Relaxed structures from a DFT study of interstitial Cu in AlF3 (R-3c)

They can include metastable forms and reference structures, such as a clean host or a free molecule. Learned potentials proposed many of the starting structures, and made any amorphous part.

A periodic cell (Al38CuF114, charge -1), relaxed in r2SCAN:
153
Lattice="0 0 -12.4844 7.326 9.8692 4.1615 12.21 -1.4099 -4.1615" pbc="T T T"
Al 12.179 -1.404 -16.629
F 12.618 0.001 -15.599
Al 12.201 1.408 -14.557
F 8.758 0.939 -13.628
F 6.303 0.22 -13.547
F 11.209 0.333 -13.512
F 13.644 1.067 -13.537
F 11.794 2.815 -13.511
F 16.095 5.278 -13.53
Al 4.872 -0.035 -12.494
Al 9.737 0 -12.512
Al 12.226 4.221 -12.472
F 5.29 1.41 -11.48
F 10.122 1.444 -11.475
F 5.893 3.904 -11.46
F 15.659 7.31 -11.45
F 10.771 -1.041 -11.443
F 3.459 -0.355 -11.413
F 8.323 -0.334 -11.44
F 13.246 3.166 -11.425
F 10.804 3.889 -11.421
F 15.671 3.878 -11.434
F 12.64 5.634 -11.442
F 18.08 8.122 -11.434
F 8.351 3.321 -11.256
Al 12.206 -1.387 -10.41
Al 4.892 2.818 -10.418
Al 9.784 2.828 -10.368
Al 14.682 2.788 -10.364
Al 12.205 7.04 -10.413
Al 17.087 7.025 -10.397
F 2.009 0.008 -9.364
F 6.909 0.005 -9.359
F 11.755 0.009 -9.37
F 13.604 1.734 -9.363
F 3.87 1.752 -9.387
F 6.322 2.472 -9.386
F 11.21 2.474 -9.358
F 4.471 4.22 -9.368
F 6.315 5.979 -9.363
F 11.196 5.973 -9.357
F 8.752 6.712 -9.353
F 13.639 6.694 -9.376
F 8.772 1.74 -9.337
F 9.395 4.221 -9.288
F 14.246 4.208 -9.328
F 16.093 5.948 -9.349
F 11.762 8.41 -9.343
F 16.682 8.397 -9.326
Al 2.446 1.412 -8.323
Al 7.324 1.419 -8.314
Al 12.189 1.398 -8.308
Al 4.886 5.627 -8.313
Al 9.765 5.649 -8.299
Al 14.64 5.645 -8.319
F 3.449 0.326 -7.309
F 8.315 0.338 -7.27
F 1.008 1.098 -7.279
F 5.888 1.073 -7.301
F 10.728 1.098 -7.282
F 2.857 2.821 -7.304
F 7.744 2.831 -7.283
F 12.617 2.808 -7.264
F 5.903 4.57 -7.287
F 8.33 5.306 -7.265
F 13.189 5.303 -7.289
F 5.321 7.034 -7.278
F 10.183 7.057 -7.275
F 15.043 7.084 -7.305
F 8.328 8.808 -7.274
F 13.197 8.798 -7.255
F 13.078 0.273 -7.24
F 10.769 4.583 -7.247
F 15.607 4.675 -7.195
Al 4.884 0.014 -6.233
Al 9.745 0.006 -6.232
Al 7.31 4.234 -6.213
Al 12.196 4.227 -6.232
Al 9.761 8.464 -6.231
Al 14.645 8.469 -6.241
F 6.346 -0.471 -5.308
F 4.424 1.414 -5.258
F 11.17 -0.331 -5.186
F 9.325 1.405 -5.189
F 14.229 1.419 -5.217
F 6.314 3.181 -5.201
F 11.182 3.16 -5.185
F 3.874 3.811 -5.216
F 8.761 3.898 -5.195
F 13.618 3.896 -5.191
F 11.789 5.639 -5.186
F 6.932 5.68 -5.202
F 16.713 5.652 -5.168
F 8.772 7.397 -5.187
F 13.646 7.386 -5.198
F 18.53 7.41 -5.2
F 6.338 8.126 -5.223
F 11.195 8.11 -5.202
F 16.079 8.12 -5.204
Al 14.64 2.83 -4.171
Al 12.213 7.054 -4.158
Al 17.098 7.07 -4.154
Al 9.74 2.815 -4.142
Al 7.333 7.077 -4.15
Al 4.95 2.749 -4.02
F 6.14 1.279 -3.654
F 5.279 4.619 -3.456
F 3.173 2.411 -3.324
F 7.88 -0.125 -3.09
F 2.833 -0.037 -3.101
F 10.782 1.759 -3.115
F 8.331 2.483 -3.107
F 13.222 2.471 -3.12
F 10.178 4.235 -3.109
F 15.061 4.229 -3.117
F 8.334 6.001 -3.101
F 13.225 5.988 -3.113
F 10.782 6.71 -3.119
F 15.664 6.714 -3.112
F 5.92 6.897 -3.06
F 7.787 8.509 -3.14
F 12.604 8.472 -3.147
F 17.518 8.488 -3.135
Al 7.207 1.391 -2.173
Al 2.373 1.396 -2.116
Al 14.657 5.633 -2.074
Al 4.915 5.709 -2.132
Al 9.782 5.652 -2.074
Cu 5.206 2.789 -1.635
F 6.35 5.277 -1.078
F 9.351 7.073 -1.051
F 16.1 8.748 -1.063
F 1.363 0.338 -1.049
F 3.724 0.945 -0.991
F 13.651 4.546 -1.041
F 8.812 4.631 -0.983
F 3.849 4.663 -1.047
F 11.225 5.303 -1.039
F 14.241 7.001 -1.01
F 11.194 8.799 -1.041
F 8.748 9.547 -1.036
F 7.315 2.698 -0.756
Al 7.379 4.259 0.037
Al 14.668 8.44 0.006
Al 9.763 8.465 -0.005
F 3.465 3.174 1.013
F 7.723 5.705 1.028
F 10.771 7.374 1.031
F 8.329 8.131 1.049
F 13.215 8.11 1.035
F 5.889 7.426 1.066
Al 7.318 7.073 2.1
F 6.879 8.459 3.148

A periodic cell (Al38CuF114, atomic moments summing to 0.6 μB), relaxed in r2SCAN:
153
Lattice="0 0 -12.4844 7.326 9.8692 4.1615 12.21 -1.4099 -4.1615" pbc="T T T"
F 12.601 -0.059 -15.576
Al 12.198 1.356 -14.545
F 6.311 0.335 -13.519
F 11.184 0.307 -13.518
F 13.628 1.04 -13.499
F 8.752 1.067 -13.524
F 11.805 2.765 -13.461
F 16.122 5.303 -13.518
Al 4.879 0 -12.48
Al 9.755 -0.006 -12.478
Al 12.21 4.229 -12.458
F 3.438 -0.331 -11.452
F 18.087 8.103 -11.461
F 10.767 -1.07 -11.433
F 8.327 -0.333 -11.443
F 5.319 1.399 -11.434
F 10.181 1.405 -11.444
F 8.336 3.156 -11.441
F 13.226 3.166 -11.424
F 5.909 3.891 -11.431
F 10.782 3.882 -11.424
F 15.672 3.885 -11.444
F 12.624 5.64 -11.423
F 15.659 7.384 -11.435
Al 12.212 -1.403 -10.406
Al 4.901 2.813 -10.396
Al 9.764 2.815 -10.398
Al 14.66 2.818 -10.399
Al 17.089 7.047 -10.405
Al 12.209 7.056 -10.398
F 2.013 0.001 -9.365
F 6.906 0.005 -9.365
F 11.783 -0.001 -9.363
F 8.76 1.745 -9.358
F 13.645 1.747 -9.362
F 3.872 1.751 -9.363
F 6.323 2.478 -9.358
F 11.195 2.47 -9.363
F 4.469 4.226 -9.363
F 9.343 4.229 -9.362
F 14.243 4.231 -9.364
F 6.33 5.973 -9.356
F 11.195 5.989 -9.363
F 16.09 5.975 -9.362
F 8.761 6.717 -9.363
F 13.645 6.714 -9.362
F 11.784 8.461 -9.359
F 16.662 8.452 -9.357
Al 2.444 1.406 -8.314
Al 7.329 1.405 -8.318
Al 12.21 1.404 -8.326
Al 4.898 5.63 -8.317
Al 9.764 5.643 -8.326
Al 14.659 5.642 -8.327
F 8.337 0.323 -7.29
F 13.223 0.336 -7.287
F 3.445 0.353 -7.269
F 1.009 1.077 -7.273
F 5.898 1.086 -7.273
F 10.779 1.064 -7.283
F 2.868 2.822 -7.28
F 7.749 2.816 -7.287
F 12.626 2.819 -7.301
F 5.894 4.557 -7.282
F 10.782 4.576 -7.302
F 15.669 4.573 -7.283
F 8.333 5.3 -7.286
F 13.226 5.294 -7.302
F 5.313 7.038 -7.271
F 10.185 7.053 -7.282
F 15.077 7.053 -7.286
F 8.325 8.778 -7.296
F 13.217 8.801 -7.287
Al 9.772 -0.017 -6.253
Al 12.211 4.23 -6.267
Al 9.752 8.466 -6.253
Al 4.882 0.018 -6.234
Al 7.321 4.228 -6.248
Al 14.654 8.465 -6.248
F 11.146 3.148 -5.266
F 13.682 3.849 -5.266
F 11.806 5.694 -5.266
F 6.317 -0.343 -5.203
F 11.2 -0.344 -5.205
F 4.462 1.417 -5.196
F 9.327 1.381 -5.213
F 14.266 1.408 -5.229
F 6.312 3.158 -5.203
F 3.879 3.894 -5.197
F 8.738 3.862 -5.228
F 6.91 5.642 -5.202
F 16.678 5.641 -5.205
F 8.755 7.392 -5.205
F 13.628 7.422 -5.227
F 18.539 7.384 -5.211
F 6.316 8.133 -5.21
F 16.085 8.114 -5.201
F 11.185 8.152 -5.212
Al 4.887 2.825 -4.156
Al 9.728 2.782 -4.184
Al 14.706 2.804 -4.183
Al 17.116 7.048 -4.171
Al 7.318 7.068 -4.171
Al 12.197 7.104 -4.183
F 8.3 2.426 -3.152
F 12.604 8.517 -3.152
F 2.875 0.006 -3.12
F 7.742 -0.014 -3.108
F 5.879 1.743 -3.111
F 10.769 1.734 -3.121
F 13.34 2.271 -3.123
F 3.456 2.482 -3.126
F 5.321 4.238 -3.128
F 9.949 4.23 -3.122
Cu 12.211 4.231 -3.12
F 15.093 4.229 -3.121
F 8.302 6.037 -3.091
F 13.342 6.188 -3.122
F 5.884 6.73 -3.134
F 10.77 6.726 -3.121
F 15.731 6.711 -3.091
F 7.744 8.484 -3.138
F 17.54 8.459 -3.134
Al 2.447 1.407 -2.087
Al 7.312 1.399 -2.073
Al 4.899 5.651 -2.091
Al 9.728 5.677 -2.059
Al 14.706 5.656 -2.06
F 3.911 4.567 -1.05
F 1.428 0.344 -1.04
F 3.878 1.068 -1.041
F 6.907 2.821 -1.041
F 8.739 4.597 -1.014
F 13.682 4.611 -0.975
F 6.321 5.306 -1.041
F 11.145 5.313 -0.975
F 9.327 7.081 -1.033
F 14.265 7.052 -1.015
F 11.201 8.806 -1.039
F 16.088 8.792 -1.041
F 8.758 9.544 -1.034
Al 7.322 4.23 0.009
Al 9.771 8.475 0.007
Al 14.656 8.462 0.008
F 3.516 3.154 1.01
F 5.919 7.382 1.024
F 10.78 7.399 1.04
F 13.218 8.121 1.042
F 7.755 5.637 1.05
F 8.345 8.13 1.052
Al 7.333 7.045 2.079
F 6.895 8.452 3.112
Al 7.315 9.852 4.152

A periodic cell (Al38CuF114, charge +2, atomic moments summing to 1 μB), relaxed in r2SCAN:
153
Lattice="0 0 -12.4844 7.326 9.8692 4.1615 12.21 -1.4099 -4.1615" pbc="T T T"
F 12.624 0.044 -15.628
Al 12.163 1.33 -14.495
F 11.788 2.826 -13.554
F 6.304 0.324 -13.5
F 11.168 0.298 -13.502
F 8.747 1.061 -13.51
F 13.638 1.076 -13.54
F 16.116 5.29 -13.504
Al 4.87 -0.001 -12.47
Al 9.729 -0.027 -12.454
Al 12.206 4.228 -12.444
F 13.234 3.163 -11.455
F 10.769 3.874 -11.453
F 12.618 5.65 -11.456
F 10.762 -1.096 -11.441
F 3.432 -0.335 -11.441
F 8.306 -0.338 -11.425
F 5.294 1.407 -11.424
F 10.178 1.394 -11.44
F 3.429 3.147 -11.396
F 8.327 3.159 -11.436
F 5.87 3.888 -11.44
F 15.67 3.891 -11.436
F 15.665 7.386 -11.448
F 18.097 8.146 -11.444
Al 4.907 2.807 -10.365
Al 9.752 2.802 -10.398
Al 14.665 2.815 -10.396
Al 12.2 7.064 -10.396
Al 17.1 7.055 -10.409
F 2.018 0.003 -9.364
F 11.768 -0.033 -9.377
F 8.751 1.735 -9.355
F 13.635 1.736 -9.382
F 11.196 2.467 -9.363
F 4.467 4.228 -9.351
F 9.351 4.226 -9.363
F 6.326 5.971 -9.356
F 11.194 5.978 -9.356
F 16.098 5.975 -9.367
F 8.746 6.728 -9.372
F 13.634 6.699 -9.362
F 16.65 8.447 -9.353
F 11.775 8.463 -9.353
F 6.879 -0.023 -9.335
F 3.874 1.745 -9.346
F 6.329 2.478 -9.342
F 14.223 4.225 -9.349
Al 12.203 1.356 -8.363
Al 2.447 1.402 -8.307
Al 7.327 1.399 -8.307
Al 4.914 5.624 -8.294
Al 9.734 5.659 -8.35
Al 14.676 5.65 -8.344
F 3.461 0.332 -7.271
F 8.334 0.312 -7.289
F 13.225 0.341 -7.283
F 1.001 1.065 -7.294
F 5.896 1.082 -7.253
F 10.781 1.057 -7.287
F 2.861 2.818 -7.283
F 7.768 2.803 -7.259
F 12.655 2.781 -7.313
F 5.896 4.543 -7.269
F 10.751 4.577 -7.267
F 15.661 4.575 -7.276
F 8.334 5.287 -7.283
F 13.217 5.321 -7.264
F 5.322 7.049 -7.276
F 10.177 7.047 -7.282
F 15.053 7.047 -7.275
F 8.309 8.815 -7.292
F 13.191 8.787 -7.254
Al 12.209 4.188 -6.403
Al 9.765 -0.043 -6.272
Al 9.73 8.474 -6.269
Al 4.88 0.044 -6.194
Al 7.322 4.218 -6.242
Al 14.637 8.459 -6.237
F 6.314 -0.323 -5.173
F 11.188 -0.331 -5.211
F 4.441 1.431 -5.17
F 9.325 1.376 -5.225
F 14.208 1.431 -5.171
F 6.332 3.153 -5.179
F 11.229 3.155 -5.181
F 3.877 3.895 -5.188
F 8.783 3.885 -5.193
F 13.612 3.88 -5.178
F 6.923 5.632 -5.201
F 16.665 5.624 -5.208
F 8.766 7.387 -5.214
F 13.609 7.355 -5.191
F 18.528 7.36 -5.221
F 6.329 8.132 -5.216
F 11.178 8.112 -5.218
F 16.059 8.095 -5.196
F 11.8 5.524 -5.044
Al 9.664 2.732 -4.181
Al 14.785 2.78 -4.184
Al 17.105 7.035 -4.183
Al 7.331 7.06 -4.186
Al 4.886 2.832 -4.141
Al 12.197 7.195 -4.141
Cu 12.238 4.237 -3.581
F 2.875 0.015 -3.108
F 7.754 0.013 -3.108
F 5.885 1.754 -3.096
F 10.787 1.778 -3.128
F 3.45 2.512 -3.086
F 8.317 2.489 -3.087
F 13.158 2.612 -3.101
F 5.326 4.247 -3.127
F 10.256 4.204 -3.132
F 15.029 4.235 -3.141
F 8.366 5.967 -3.143
F 13.208 5.96 -3.108
F 5.913 6.729 -3.135
F 10.809 6.682 -3.11
F 15.653 6.695 -3.129
F 7.774 8.447 -3.13
F 17.524 8.433 -3.138
F 12.66 8.488 -3.075
Al 2.444 1.411 -2.078
Al 4.921 5.663 -2.11
Al 7.325 9.847 -2.095
Al 7.298 1.393 -2.042
Al 9.714 5.685 -2.025
Al 14.732 5.665 -2.017
F 3.918 4.563 -1.063
F 13.616 4.572 -1.091
F 11.207 5.268 -1.09
F 1.419 0.361 -1.036
F 3.861 1.089 -1.016
F 6.893 2.817 -1.022
F 8.759 4.554 -1.049
F 6.331 5.305 -1.047
F 9.338 7.073 -1.022
F 14.224 7.054 -1.039
F 11.197 8.809 -1.028
F 16.078 8.785 -1.045
F 8.756 9.537 -1.04
Al 7.311 4.225 0.017
Al 9.763 8.49 0.023
Al 14.654 8.474 0.021
Al 19.516 8.46 -0.02
F 7.746 5.64 1.036
F 5.877 7.369 1.035
F 10.771 7.396 1.044
F 8.324 8.132 1.041
F 13.223 8.12 1.051
Al 7.312 7.053 2.073
F 6.882 8.466 3.108

A periodic cell (Al16CuF48, charge +2, atomic moments summing to 1 μB), relaxed in r2SCAN:
65
Lattice="-4.884 -8.4593 0 -9.768 0 0 -4.884 -2.8198 -8.323" pbc="T T T"
Al -12.179 -7.212 -8.289
Al -7.362 -7.07 -8.313
Al -9.768 -2.818 -8.312
Al -9.884 -11.239 -8.236
F -11.854 -5.651 -7.37
F -14.242 -9.9 -7.281
F -9.34 -9.895 -7.26
F -16.111 -8.156 -7.304
F -11.208 -8.226 -7.254
F -13.656 -7.427 -7.313
F -8.796 -7.409 -7.29
F -6.907 -5.659 -7.318
F -8.817 -3.956 -7.309
F -13.628 -3.903 -7.342
F -11.261 -3.197 -7.333
F -6.39 -3.193 -7.288
Al -14.691 -8.49 -6.248
Al -9.76 -8.479 -6.22
Al -12.213 -4.269 -6.191
Al -7.374 -4.299 -6.247
F -15.681 -9.579 -5.2
F -10.765 -9.586 -5.191
F -13.236 -8.831 -5.207
F -8.344 -8.791 -5.195
F -15.101 -7.088 -5.219
F -10.259 -7.09 -5.216
F -8.336 -5.395 -5.229
F -13.233 -5.348 -5.219
F -10.755 -4.597 -5.245
F -5.917 -4.599 -5.223
F -7.801 -2.879 -5.216
F -12.673 -2.849 -5.213
Al -9.758 -5.703 -4.213
Al -4.922 -5.691 -4.185
Al -7.335 -1.461 -4.246
Al -2.491 -1.428 -4.183
F -11.207 -5.958 -3.18
F -9.339 -4.287 -3.168
F -4.472 -4.284 -3.151
F -6.912 -8.524 -3.117
F -13.653 -6.756 -3.126
F -8.796 -6.775 -3.142
F -6.343 -6.029 -3.129
F -11.277 -2.528 -3.133
F -6.382 -2.53 -3.103
F -8.757 -1.816 -3.094
F -3.94 -1.771 -3.127
F -11.86 -8.543 -3.049
Al -9.883 -2.942 -2.19
Al -7.362 -7.114 -2.119
Al -12.183 -6.969 -2.148
Al -4.886 -2.91 -2.121
F -8.374 -8.208 -1.069
F -5.902 -7.462 -1.067
F -10.794 -7.411 -1.073
F -12.653 -5.634 -1.074
F -8.257 -3.248 -1.136
F -9.948 -1.452 -1.052
Cu -7.669 -1.456 -1.065
F -5.547 -1.453 -1.055
F -13.16 -8.122 -0.985
F -7.767 -5.728 -1.041
F -5.899 -3.966 -1.039
F -10.786 -3.915 -1.049
F -3.492 -3.152 -1.034

A periodic cell (Al16CuF48, charge +2, net moment 1 μB), relaxed in HSE06:
65
Lattice="-4.884 -8.4593 0 -9.768 0 0 -4.884 -2.8198 -8.323" pbc="T T T"
Al -14.689 -11.264 -8.318
Al -12.21 -7.047 -8.299
F -14.217 -9.89 -7.262
F -9.341 -9.867 -7.298
F -16.084 -8.141 -7.295
F -11.19 -8.122 -7.306
F -13.649 -7.398 -7.295
F -8.743 -7.377 -7.268
F -6.857 -5.667 -7.3
F -11.796 -5.623 -7.31
F -13.669 -3.885 -7.266
F -8.788 -3.905 -7.277
F -11.219 -3.14 -7.298
F -6.335 -3.122 -7.281
Al -7.326 -4.258 -6.399
Al -14.669 -8.464 -6.263
Al -9.76 -8.476 -6.27
Al -12.202 -4.205 -6.271
F -15.662 -9.503 -5.195
F -10.812 -9.548 -5.222
F -13.232 -8.784 -5.208
F -8.362 -8.813 -5.199
F -10.219 -7.084 -5.214
F -15.073 -7.03 -5.199
F -13.172 -5.307 -5.22
F -8.306 -5.297 -5.179
F -10.758 -4.581 -5.223
F -5.922 -4.577 -5.181
F -12.613 -2.829 -5.196
F -7.732 -2.924 -5.067
Al -17.093 -9.864 -4.181
Al -12.215 -9.739 -4.162
Al -14.525 -5.681 -4.194
Al -9.869 -5.711 -4.192
Cu -7.303 -4.221 -3.599
F -11.754 -8.432 -3.099
F -6.923 -8.424 -3.137
F -13.66 -6.741 -3.099
F -8.756 -6.673 -3.132
F -11.236 -5.96 -3.112
F -6.379 -5.855 -3.127
F -9.285 -4.243 -3.145
F -4.498 -4.237 -3.138
F -11.176 -2.462 -3.129
F -6.32 -2.506 -3.127
F -8.717 -1.773 -3.114
F -3.863 -1.765 -3.118
Al -7.37 -7.115 -2.027
Al -12.214 -7.043 -2.036
Al -9.814 -2.772 -2.038
Al -4.805 -2.801 -2.029
F -5.894 -7.382 -1.068
F -7.74 -5.624 -1.083
F -10.777 -3.91 -1.066
F -5.915 -3.878 -1.093
F -8.335 -3.189 -1.093
F -5.311 -1.401 -1.051
F -13.21 -8.139 -1.041
F -8.354 -8.146 -1.013
F -10.769 -7.354 -1.035
F -12.668 -5.641 -1.042
F -3.418 -3.158 -1.017
F -10.209 -1.39 -1.018
Al -14.635 -8.438 -0.003
Al -12.201 -4.271 -0.003

A periodic cell (Al16CuF48, charge +1), relaxed in HSE06:
65
Lattice="-4.884 -8.4593 0 -9.768 0 0 -4.884 -2.8198 -8.323" pbc="T T T"
Al -19.528 -11.27 -8.32
Al -14.664 -11.275 -8.32
Al -17.092 -7.061 -8.319
Al -12.211 -7.049 -8.301
F -14.227 -9.871 -7.291
F -9.338 -9.869 -7.293
F -16.088 -8.129 -7.295
F -11.191 -8.119 -7.309
F -13.648 -7.399 -7.31
F -8.76 -7.387 -7.293
F -11.794 -5.631 -7.308
F -6.908 -5.649 -7.275
F -13.644 -3.892 -7.293
F -8.764 -3.885 -7.279
F -11.205 -3.153 -7.295
F -6.307 -3.16 -7.279
Al -14.664 -8.463 -6.266
Al -9.759 -8.467 -6.266
Al -12.208 -4.217 -6.266
Al -7.327 -4.229 -6.285
F -15.66 -9.524 -5.214
F -10.787 -9.518 -5.225
F -13.231 -8.779 -5.223
F -8.341 -8.799 -5.214
F -10.2 -7.066 -5.225
F -15.062 -7.044 -5.228
F -13.201 -5.298 -5.224
F -8.347 -5.272 -5.183
F -10.784 -4.582 -5.225
F -5.913 -4.589 -5.181
F -12.629 -2.822 -5.216
F -7.722 -2.821 -5.187
Al -17.094 -9.869 -4.195
Al -12.219 -9.799 -4.198
Al -14.589 -5.667 -4.197
Al -9.824 -5.681 -4.197
F -6.91 -8.473 -3.132
F -11.792 -8.448 -3.128
F -13.63 -6.714 -3.13
F -8.744 -6.684 -3.131
F -11.21 -5.99 -3.13
F -6.286 -6.035 -3.133
F -9.41 -4.231 -3.13
Cu -7.325 -4.228 -3.135
F -4.493 -4.232 -3.129
F -11.208 -2.471 -3.135
F -6.284 -2.426 -3.134
F -8.742 -1.777 -3.132
F -3.861 -1.749 -3.134
Al -7.335 -7.118 -2.066
Al -12.211 -7.049 -2.068
Al -9.823 -2.778 -2.066
Al -4.821 -2.793 -2.065
F -12.631 -5.634 -1.05
F -7.719 -5.635 -1.079
F -5.912 -3.865 -1.078
F -8.348 -3.185 -1.079
F -13.224 -8.119 -1.048
F -8.346 -8.136 -1.038
F -10.776 -7.391 -1.048
F -5.903 -7.399 -1.038
F -10.783 -3.876 -1.038
F -3.433 -3.158 -1.036
F -10.199 -1.391 -1.04
F -5.294 -1.41 -1.041

A periodic cell (Al16CuF48, net moment 1 μB), relaxed in HSE06:
65
Lattice="-4.884 -8.4593 0 -9.768 0 0 -4.884 -2.8198 -8.323" pbc="T T T"
Al -12.21 -7.05 -8.321
F -14.241 -9.87 -7.292
F -9.339 -9.87 -7.292
F -16.089 -8.127 -7.293
F -11.191 -8.111 -7.295
F -13.639 -7.405 -7.296
F -8.754 -7.399 -7.294
F -11.804 -5.637 -7.294
F -6.918 -5.644 -7.291
F -13.638 -3.882 -7.293
F -8.754 -3.876 -7.291
F -11.205 -3.153 -7.294
F -6.307 -3.171 -7.292
Al -14.657 -8.46 -6.264
Al -9.765 -8.463 -6.263
Al -12.209 -4.225 -6.263
Al -7.326 -4.23 -6.265
F -8.388 -5.312 -5.27
F -5.856 -4.608 -5.27
F -7.734 -2.766 -5.272
F -15.666 -9.518 -5.214
F -10.794 -9.507 -5.244
F -13.232 -8.78 -5.221
F -8.342 -8.806 -5.215
F -10.2 -7.067 -5.221
F -15.046 -7.045 -5.246
F -13.198 -5.297 -5.218
F -10.788 -4.593 -5.246
F -12.62 -2.82 -5.216
Al -17.095 -9.869 -4.181
Al -12.22 -9.822 -4.192
Al -14.607 -5.655 -4.191
Al -9.805 -5.67 -4.192
F -6.928 -8.491 -3.116
F -11.814 -8.429 -3.147
F -13.606 -6.705 -3.146
F -8.764 -6.719 -3.132
F -6.2 -6.185 -3.134
F -11.216 -6.015 -3.148
F -9.583 -4.23 -3.131
Cu -7.326 -4.229 -3.131
F -4.453 -4.231 -3.13
F -11.215 -2.444 -3.116
F -6.2 -2.276 -3.131
F -3.837 -1.755 -3.117
F -8.766 -1.74 -3.133
Al -7.336 -7.096 -2.072
Al -12.21 -7.049 -2.082
Al -9.804 -2.788 -2.072
Al -4.84 -2.804 -2.071
F -13.227 -8.11 -1.047
F -8.348 -8.137 -1.043
F -10.782 -7.398 -1.048
F -5.91 -7.411 -1.018
F -7.733 -5.691 -0.993
F -12.622 -5.637 -1.049
F -10.789 -3.864 -1.018
F -5.856 -3.851 -0.992
F -3.43 -3.159 -1.044
F -8.389 -3.146 -0.993
F -10.2 -1.389 -1.044
F -5.279 -1.412 -1.018
Al -9.774 -8.458 0
Al -4.881 -8.456 0
Al -12.209 -4.234 0

A periodic cell (Al16CuF48, charge -1), relaxed in HSE06:
65
Lattice="-4.884 -8.4593 0 -9.768 0 0 -4.884 -2.8198 -8.323" pbc="T T T"
Al -17.019 -7.019 -8.304
F -14.336 -9.793 -7.353
F -9.332 -9.849 -7.331
F -11.167 -8.094 -7.322
F -13.606 -7.373 -7.292
F -8.747 -7.373 -7.321
F -11.788 -5.626 -7.282
F -6.955 -5.562 -7.338
F -13.632 -3.88 -7.278
F -11.197 -3.176 -7.287
F -8.723 -3.773 -7.231
F -6.268 -3.16 -7.226
F -16.056 -7.952 -7.124
Al -9.746 -8.448 -6.262
Al -14.618 -8.415 -6.207
Al -12.214 -4.216 -6.226
Al -7.293 -4.229 -6.191
F -13.144 -8.922 -5.338
F -15.616 -9.509 -5.174
F -10.725 -9.549 -5.24
F -8.303 -8.768 -5.243
F -15.041 -7.025 -5.202
F -10.193 -7.045 -5.235
F -13.196 -5.265 -5.208
F -8.38 -5.303 -5.225
F -5.887 -4.666 -5.225
F -10.772 -4.552 -5.206
F -12.587 -2.756 -5.232
F -7.686 -2.854 -5.126
Al -12.162 -9.853 -4.159
Al -17.072 -9.831 -4.172
Al -9.792 -5.64 -4.163
Al -14.553 -5.693 -4.001
F -13.372 -7.181 -3.637
F -4.441 -3.843 -3.475
F -6.572 -6.003 -3.303
F -11.619 -8.536 -3.124
F -6.881 -8.443 -3.131
F -8.867 -6.749 -3.104
F -11.214 -5.945 -3.132
F -9.345 -4.22 -3.13
F -11.195 -2.462 -3.124
F -6.339 -2.434 -3.06
F -8.756 -1.718 -3.146
F -3.839 -1.571 -3.088
Al -12.307 -7.055 -2.183
Al -7.378 -7.037 -2.123
Al -9.746 -2.795 -2.107
Al -4.828 -2.764 -2.149
Cu -4.574 -5.659 -1.598
F -13.232 -8.21 -1.075
F -10.794 -7.538 -1.142
F -7.733 -5.606 -1.061
F -3.387 -3.213 -1.121
F -8.317 -3.126 -1.06
F -8.362 -8.089 -1.049
F -6.026 -7.493 -0.984
F -10.707 -3.833 -1.014
F -5.898 -3.802 -1.047
F -5.201 -1.466 -0.974
F -10.194 -1.422 -1.037
F -12.208 -5.755 -0.779
Al -9.785 -8.44 -0.014
Al -7.322 -4.195 -0.014
Al -9.766 -0.02 -0.002

A periodic cell (Al16CuF48, charge +3, net moment 2 μB), relaxed in DD-RSH-CAM:
65
Lattice="-4.884 -8.4593 0 -9.768 0 0 -4.884 -2.8198 -8.323" pbc="T T T"
Al -12.211 -7.049 -8.274
F -9.449 -9.844 -7.314
F -16.011 -8.046 -7.316
F -11.132 -8.021 -7.268
F -13.592 -7.498 -7.269
F -6.888 -5.661 -7.334
F -11.908 -5.63 -7.268
F -8.785 -3.894 -7.334
F -11.173 -3.26 -7.316
F -6.307 -3.136 -7.334
F -14.347 -9.922 -7.233
F -8.656 -7.464 -7.235
F -13.63 -3.764 -7.233
Al -7.327 -4.23 -6.562
Al -14.685 -8.459 -6.262
Al -9.753 -8.487 -6.262
Al -12.194 -4.202 -6.262
F -10.891 -9.505 -5.195
F -15.737 -9.359 -5.173
F -8.446 -8.948 -5.173
F -13.313 -8.847 -5.191
F -10.101 -7.104 -5.192
F -14.997 -6.962 -5.197
F -13.216 -5.195 -5.191
F -8.226 -5.247 -5.155
F -10.742 -4.678 -5.196
F -5.994 -4.501 -5.153
F -7.756 -2.939 -5.153
F -12.448 -2.839 -5.174
Al -12.262 -9.701 -4.159
Al -9.889 -5.767 -4.158
Al -14.481 -5.68 -4.158
Al -2.443 -1.41 -4.156
Cu -7.328 -4.229 -3.886
F -6.463 -5.739 -3.203
F -9.066 -4.223 -3.203
F -6.45 -2.727 -3.203
F -11.816 -8.448 -3.081
F -7.064 -8.407 -3.118
F -13.619 -6.694 -3.082
F -8.753 -6.607 -3.096
F -11.199 -6.009 -3.083
F -4.555 -4.277 -3.095
F -11.076 -2.369 -3.118
F -3.841 -1.914 -3.119
F -8.673 -1.806 -3.097
Al -7.404 -7.107 -1.991
Al -12.21 -7.049 -2.021
Al -4.795 -2.858 -1.99
Al -9.779 -2.723 -1.991
F -5.917 -7.437 -1.122
F -10.809 -3.846 -1.121
F -5.253 -1.404 -1.122
F -13.237 -8.068 -1.037
F -8.405 -8.073 -0.977
F -10.814 -7.428 -1.038
F -12.58 -5.65 -1.039
F -7.646 -5.637 -1.046
F -5.947 -3.802 -1.045
F -8.386 -3.248 -1.046
F -3.457 -3.241 -0.977
F -10.116 -1.373 -0.978
Al -9.837 -8.453 -0.015
Al -14.613 -8.403 -0.014
Al -12.181 -4.292 -0.015
